Tetragonal NaAlS2 from first principles

This crystal was derived from AgAlS2 (I-42d) by replacing Ag by Na.

Method
Our DFT code relaxed the cell in r2SCAN, with our DFT code's soft PAW datasets, plane waves to 500 eV, Gaussian smearing of 0.02 eV. That geometry also served for the hybrid HSE06 (our DFT code) and PBEsol+SOC (GPAW). A copy was also relaxed with PBEsol (our DFT code).

Computing times, on virtual CPUs of a shared AMD EPYC server
Method | k-points | One run
r2SCAN (our DFT code) | 7×7×7 | 42 s on 1 CPU
PBEsol (our DFT code) | 7×7×7 | 39 s on 1 CPU
PBEsol+SOC (GPAW) | 7×7×7 | not given
r2SCAN+D3(BJ) (GPAW) | 7×7×7 | not given
TASK (VASP) | 7×7×7 | not given
HSE06 (our DFT code) | 4×4×4 | 43 s on 1 CPU
DD-PBE0 (our DFT code) | 4×4×4 | 56 s on 1 CPU
HSE06+BSE (VASP) | 7×7×7 | not given
One run is the wall time to compute the 8-atom cell from scratch, at fixed geometry with those k-points, plus any analysis of its bands, orbitals and charges, which differs between methods. One run of DD-PBE0 (our DFT code) leaves out the run for its permittivity. The time of a method with +BSE in its name includes its semilocal bands and screening, but not the run whose gap it borrows.

The cell's proportions changed by 30% as it relaxed. The formation energy's elemental references include the S8 molecule.

Properties
Property | r2SCAN | HSE06 | PBEsol | PBEsol+SOC
Band gap (eV) | 4.36 | 4.77 | 3.51 | 3.53
Formation energy (eV/atom) | −1.441 | n/a | −1.222 | n/a
Volume per atom (Å³) | 22.52 | n/a | 22.26 | n/a
Mean static permittivity | 7.1 | n/a | 7.8 | n/a
Bulk modulus (GPa) | n/a | n/a | 36 | n/a
Harmonic-mean electron mass (m_e) | 0.302 | n/a | 0.282 | 0.284

In r2SCAN the gap is direct; the valence edge is mainly S p; the conduction edge is mainly Na s and S s. TASK in the program VASP disagrees on the harmonic-mean electron mass, giving 0.593 m_e. Excitons were added by the Bethe-Salpeter equation (HSE06+BSE, in VASP), on r2SCAN bands moved rigidly to the gap of HSE06. The equation's k-mesh and limited bands can put its refractive index 5% off, or 10% near the absorption edge. HSE06's gap is often 1 to 3 eV too narrow in a wide-gap crystal, and about 1 eV in a thin film, which puts the excitons too low by as much, and an index up to 15% too high. In HSE06+BSE, the mean refractive index at 589 nm is 2.18.

Stability
At 0 K, r2SCAN finds no imaginary vibration at the zone centre.

Structure
The crystal is tetragonal (I-42d). Its primitive cell in POSCAR format:
NaAlS2
1.0
-3.1399 3.1399 4.5681
3.1399 -3.1399 4.5681
3.1399 3.1399 -4.5681
Al S Na
2 4 2
Direct
0.25 0.75 0.5
0.5 0.5 0
0.558 0.625 0.433
0.375 0.808 0.933
0.192 0.125 0.567
0.875 0.442 0.067
0.75 0.25 0.5
0 0 0

Na has 4 S at 2.78 Å; Al has 4 S at 2.26 Å.